Trigonal Ga6N5P from first principles

This crystal was built from In6N5P (P3m1; itself made from InN by substitution) by replacing In by Ga.

Method
PBEsol: plane-wave DFT, gave the structure
PET-OMAD-S: machine-learned potential, relaxed for itself
r2SCAN: meta-GGA DFT, relaxed for itself

Computing times, on virtual CPUs of a shared Intel Xeon (Granite Rapids) server
Method | k-points | One run
PBEsol | 11×11×2 | 1.7 min on 1 CPU
r2SCAN | 11×11×2 | 90 s on 1 CPU
PET-OMAD-S | n/a | under 1 s on 1 CPU
One run is the wall time to compute the 12-atom cell from scratch, at fixed geometry with those k-points, plus any analysis of its bands, orbitals and charges, which differs between methods.

The density of states is a broadened average over interpolated bands, and can be 20% or more from the value at the Fermi level itself. The formation energy's elemental references include orthorhombic P.

Structure
The crystal is trigonal (P3m1). Its primitive cell in POSCAR format:
Ga6N5P
1.0
1.6367 -2.8348 0
1.6367 2.8348 0
0 0 16.3068
N P Ga
5 1 6
Direct
0.3333 0.6667 0.1072
0 0 0.6355
0.3333 0.6667 0.4783
0 0 0.95
0.3333 0.6667 0.7929
0 0 0.2884
0 0 0.1437
0.3333 0.6667 0.9865
0 0 0.5157
0.3333 0.6667 0.3594
0 0 0.8297
0.3333 0.6667 0.6728

Properties
Formation energy (eV/atom): PBEsol gives −0.417, PET-OMAD-S gives −0.454, r2SCAN gives −0.473
Volume per atom (Å³): PBEsol gives 12.61, PET-OMAD-S gives 12.57, r2SCAN gives 12.63
Bulk modulus (GPa): PBEsol gives 156, PET-OMAD-S gives 152
Density of states within 0.4 eV of E_F (states/eV per atom): PBEsol gives 0.05, r2SCAN gives 0.04
Shear modulus (GPa): PBEsol gives 80, PET-OMAD-S gives 79
Highest phonon at Γ (cm⁻¹): PBEsol gives 660, PET-OMAD-S gives 676

It has no band gap in PBEsol. The tight-binding model GFN1-xTB disagrees on the volume per atom, giving 14.67 Å³.

Stability
At 0 K, PBEsol finds no imaginary vibration at the zone centre.